Relaxed structures: V3Ga

In V3Ga, every V atom was replaced by Cr, Mn, Nb or Mo. Each began in the structure of V3Ga, and the atoms and the lattice relaxed within its symmetry.

Mo3Ga (Pm-3n), held on the lattice of V3Ga, relaxed in PBE (VASP):
{"group": "Pm-3n", "cell": {"a": 4.787}, "sites": [["Ga", "2a", 0, 0, 0], ["Mo", "6c", 0, 0.5, 0.25]]}
